Relaxed structures: Pt2Al3

The amount of In in Pt2Al3 was varied, by putting it in place of one Pt atom in cells of 70, 45 and 30 atoms. In each cell the atoms and the lattice relaxed.

In substituting for Pt in Pt2Al3 (P-3m1), 3.57% In, relaxed in r2SCAN:
{"group": "P3", "cell": {"a": 11.191, "c": 10.387}, "sites": [["Al", "1a", 0, 0, 0.325], ["Al", "1a", 0, 0, 0.8235], ["Al", "1b", "1/3", "2/3", 0.1828], ["Al", "1b", "1/3", "2/3", 0.6621], ["Al", "1c", "2/3", "1/3", 0.4969], ["Al", "1c", "2/3", "1/3", 0.9978], ["Al", "3d", 0.0428, 0.8074, 0.6742], ["Al", "3d", 0.0464, 0.811, 0.1765], ["Al", "3d", 0.0831, 0.6168, 0.0196], ["Al", "3d", 0.0946, 0.619, 0.4985], ["Al", "3d", 0.122, 0.4022, 0.818], ["Al", "3d", 0.1421, 0.4273, 0.3222], ["Al", "3d", 0.2372, 0.0469, 0.0036], ["Al", "3d", 0.2378, 0.0475, 0.4993], ["Al", "3d", 0.4281, 0.2852, 0.3247], ["Al", "3d", 0.4283, 0.2862, 0.8238], ["Al", "3d", 0.4776, 0.0961, 0.1772], ["Al", "3d", 0.4807, 0.099, 0.6747], ["In", "1b", "1/3", "2/3", 0.9144], ["Pt", "1a", 0, 0, 0.0841], ["Pt", "1a", 0, 0, 0.5822], ["Pt", "1b", "1/3", "2/3", 0.416], ["Pt", "3d", 0.0466, 0.8097, 0.9166], ["Pt", "3d", 0.0485, 0.8096, 0.416], ["Pt", "3d", 0.1424, 0.4281, 0.5828], ["Pt", "3d", 0.1481, 0.4349, 0.077], ["Pt", "3d", 0.4286, 0.281, 0.0844], ["Pt", "3d", 0.4288, 0.2851, 0.5823], ["Pt", "3d", 0.4755, 0.0942, 0.4164], ["Pt", "3d", 0.4766, 0.0957, 0.9171]]}

In substituting for Pt in Pt2Al3 (P-3m1), 3.57% In, relaxed in PBEsol:
{"group": "P3", "cell": {"a": 11.174, "c": 10.374}, "sites": [["Al", "1a", 0, 0, 0.0024], ["Al", "1a", 0, 0, 0.5034], ["Al", "1b", "1/3", "2/3", 0.3373], ["Al", "1b", "1/3", "2/3", 0.8172], ["Al", "1c", "2/3", "1/3", 0.1768], ["Al", "1c", "2/3", "1/3", 0.6753], ["Al", "3d", 0.0482, 0.2372, 0.8224], ["Al", "3d", 0.0484, 0.2343, 0.3249], ["Al", "3d", 0.0693, 0.4556, 0.1822], ["Al", "3d", 0.0939, 0.4754, 0.6782], ["Al", "3d", 0.1333, 0.7164, 0.9807], ["Al", "3d", 0.1423, 0.7143, 0.5015], ["Al", "3d", 0.2384, 0.191, 0.1764], ["Al", "3d", 0.2387, 0.1905, 0.6756], ["Al", "3d", 0.4288, 0.143, 0.5006], ["Al", "3d", 0.4294, 0.1429, 0.9963], ["Al", "3d", 0.4741, 0.376, 0.3254], ["Al", "3d", 0.4777, 0.3797, 0.8232], ["In", "1b", "1/3", "2/3", 0.0857], ["Pt", "1b", "1/3", "2/3", 0.5833], ["Pt", "1c", "2/3", "1/3", 0.4185], ["Pt", "1c", "2/3", "1/3", 0.9168], ["Pt", "3d", 0.0479, 0.2378, 0.0821], ["Pt", "3d", 0.048, 0.2391, 0.5827], ["Pt", "3d", 0.0948, 0.4758, 0.4181], ["Pt", "3d", 0.1013, 0.4811, 0.9236], ["Pt", "3d", 0.2379, 0.1896, 0.4185], ["Pt", "3d", 0.238, 0.1855, 0.9163], ["Pt", "3d", 0.4762, 0.3798, 0.0825], ["Pt", "3d", 0.4763, 0.3818, 0.5831]]}

In substituting for Pt in Pt2Al3 (P-3m1), 3.57% In, relaxed in HSE06:
{"group": "P3", "cell": {"a": 11.19, "c": 10.365}, "sites": [["Al", "1a", 0, 0, 0.3371], ["Al", "1a", 0, 0, 0.8163], ["Al", "1b", "1/3", "2/3", 0.0032], ["Al", "1b", "1/3", "2/3", 0.5037], ["Al", "1c", "2/3", "1/3", 0.1771], ["Al", "1c", "2/3", "1/3", 0.6754], ["Al", "3d", 0.0477, 0.2387, 0.5016], ["Al", "3d", 0.0499, 0.2501, 0.9786], ["Al", "3d", 0.0946, 0.4759, 0.676], ["Al", "3d", 0.0948, 0.4755, 0.1768], ["Al", "3d", 0.1443, 0.7143, 0.8222], ["Al", "3d", 0.1478, 0.7151, 0.3248], ["Al", "3d", 0.2395, 0.1914, 0.6785], ["Al", "3d", 0.2653, 0.2121, 0.1829], ["Al", "3d", 0.4316, 0.1407, 0.3253], ["Al", "3d", 0.4317, 0.1446, 0.8228], ["Al", "3d", 0.4762, 0.3807, 0.5005], ["Al", "3d", 0.4764, 0.3803, 0.9962], ["In", "1a", 0, 0, 0.0846], ["Pt", "1a", 0, 0, 0.5826], ["Pt", "1c", "2/3", "1/3", 0.4193], ["Pt", "1c", "2/3", "1/3", 0.9172], ["Pt", "3d", 0.0953, 0.4809, 0.9173], ["Pt", "3d", 0.0955, 0.477, 0.4192], ["Pt", "3d", 0.1421, 0.7146, 0.5822], ["Pt", "3d", 0.1433, 0.7146, 0.0815], ["Pt", "3d", 0.2315, 0.185, 0.9248], ["Pt", "3d", 0.2384, 0.1908, 0.4187], ["Pt", "3d", 0.4277, 0.1429, 0.5826], ["Pt", "3d", 0.4297, 0.1431, 0.0819]]}

In substituting for Pt in Pt2Al3 (P-3m1), 5.56% In, relaxed in r2SCAN:
{"group": "R3m", "cell": {"a": 12.732, "c": 15.564}, "sites": [["Al", "3a", 0, 0, 0.2341], ["Al", "3a", 0, 0, 0.5616], ["Al", "3a", 0, 0, 0.8872], ["Al", "9b", 0.0876, 0.5438, 0.6569], ["Al", "9b", 0.1106, 0.5553, 0.9929], ["Al", "9b", 0.1109, 0.2219, 0.6604], ["Al", "9b", 0.2169, 0.4337, 0.7914], ["Al", "9b", 0.2211, 0.1106, 0.4458], ["Al", "9b", 0.2218, 0.4436, 0.4429], ["Al", "18c", 0.0009, 0.3288, 0.5607], ["In", "3a", 0, 0, 0.0554], ["Pt", "3a", 0, 0, 0.3903], ["Pt", "3a", 0, 0, 0.7209], ["Pt", "9b", 0.1085, 0.2171, 0.1625], ["Pt", "9b", 0.1094, 0.2188, 0.8331], ["Pt", "9b", 0.1107, 0.2214, 0.4996], ["Pt", "18c", 0.0001, 0.3343, 0.055]]}

In substituting for Pt in Pt2Al3 (P-3m1), 5.56% In, relaxed in PBEsol:
{"group": "R3m", "cell": {"a": 12.711, "c": 15.544}, "sites": [["Al", "3a", 0, 0, 0.2284], ["Al", "3a", 0, 0, 0.5543], ["Al", "3a", 0, 0, 0.9008], ["Al", "9b", 0.088, 0.544, 0.3234], ["Al", "9b", 0.1106, 0.5553, 0.6594], ["Al", "9b", 0.1109, 0.2219, 0.3269], ["Al", "9b", 0.2171, 0.4342, 0.458], ["Al", "9b", 0.2212, 0.1106, 0.1125], ["Al", "9b", 0.2218, 0.4436, 0.1095], ["Al", "18c", 0.0008, 0.3288, 0.2276], ["In", "3a", 0, 0, 0.722], ["Pt", "3a", 0, 0, 0.0575], ["Pt", "3a", 0, 0, 0.3879], ["Pt", "9b", 0.1087, 0.2175, 0.8289], ["Pt", "9b", 0.1093, 0.2186, 0.4992], ["Pt", "9b", 0.1107, 0.2214, 0.1656], ["Pt", "18c", 0.0008, 0.3334, 0.0556]]}

In substituting for Pt in Pt2Al3 (P-3m1), 5.56% In, relaxed in HSE06:
{"group": "R3m", "cell": {"a": 12.734, "c": 15.525}, "sites": [["Al", "3a", 0, 0, 0.2346], ["Al", "3a", 0, 0, 0.5621], ["Al", "3a", 0, 0, 0.8877], ["Al", "9b", 0.0869, 0.5435, 0.6562], ["Al", "9b", 0.1105, 0.5553, 0.9924], ["Al", "9b", 0.1108, 0.2217, 0.6601], ["Al", "9b", 0.2169, 0.4337, 0.7927], ["Al", "9b", 0.2209, 0.1105, 0.4458], ["Al", "9b", 0.2217, 0.4435, 0.4426], ["Al", "18c", 0.001, 0.3283, 0.5611], ["In", "3a", 0, 0, 0.056], ["Pt", "3a", 0, 0, 0.3913], ["Pt", "3a", 0, 0, 0.7218], ["Pt", "9b", 0.1084, 0.2169, 0.1613], ["Pt", "9b", 0.1093, 0.2186, 0.8319], ["Pt", "9b", 0.1107, 0.2214, 0.4987], ["Pt", "18c", 0.0003, 0.3343, 0.0559]]}

In substituting for Pt in Pt2Al3 (P-3m1), 8.33% In, relaxed in r2SCAN:
{"group": "P31m", "cell": {"a": 7.376, "c": 10.393}, "sites": [["Al", "1a", 0, 0, 0.1846], ["Al", "1a", 0, 0, 0.6626], ["Al", "2b", "1/3", "2/3", 0.1759], ["Al", "2b", "1/3", "2/3", 0.6698], ["Al", "3c", 0, 0.3339, 0.3234], ["Al", "3c", 0, 0.3721, 0.8185], ["Al", "3c", 0, 0.6507, 0.0237], ["Al", "3c", 0, 0.6659, 0.4968], ["In", "1a", 0, 0, 0.9149], ["Pt", "1a", 0, 0, 0.4174], ["Pt", "2b", "1/3", "2/3", 0.414], ["Pt", "2b", "1/3", "2/3", 0.9151], ["Pt", "3c", 0, 0.3206, 0.0794], ["Pt", "3c", 0, 0.3343, 0.5819]]}

In substituting for Pt in Pt2Al3 (P-3m1), 8.33% In, relaxed in PBEsol:
{"group": "P31m", "cell": {"a": 7.363, "c": 10.377}, "sites": [["Al", "1a", 0, 0, 0.1847], ["Al", "1a", 0, 0, 0.6632], ["Al", "2b", "1/3", "2/3", 0.1763], ["Al", "2b", "1/3", "2/3", 0.6703], ["Al", "3c", 0, 0.3339, 0.3231], ["Al", "3c", 0, 0.3711, 0.8185], ["Al", "3c", 0, 0.6512, 0.0233], ["Al", "3c", 0, 0.6659, 0.4966], ["In", "1a", 0, 0, 0.9148], ["Pt", "1a", 0, 0, 0.4182], ["Pt", "2b", "1/3", "2/3", 0.415], ["Pt", "2b", "1/3", "2/3", 0.9162], ["Pt", "3c", 0, 0.3207, 0.0788], ["Pt", "3c", 0, 0.3342, 0.581]]}

In substituting for Pt in Pt2Al3 (P-3m1), 8.33% In, relaxed in HSE06:
{"group": "P31m", "cell": {"a": 7.378, "c": 10.364}, "sites": [["Al", "1a", 0, 0, 0.1853], ["Al", "1a", 0, 0, 0.6634], ["Al", "2b", "1/3", "2/3", 0.1766], ["Al", "2b", "1/3", "2/3", 0.6701], ["Al", "3c", 0, 0.3341, 0.4965], ["Al", "3c", 0, 0.3491, 0.0254], ["Al", "3c", 0, 0.6265, 0.8179], ["Al", "3c", 0, 0.6661, 0.3225], ["In", "1a", 0, 0, 0.9162], ["Pt", "1a", 0, 0, 0.4189], ["Pt", "2b", "1/3", "2/3", 0.4152], ["Pt", "2b", "1/3", "2/3", 0.9167], ["Pt", "3c", 0, 0.6657, 0.5803], ["Pt", "3c", 0, 0.6795, 0.0772]]}
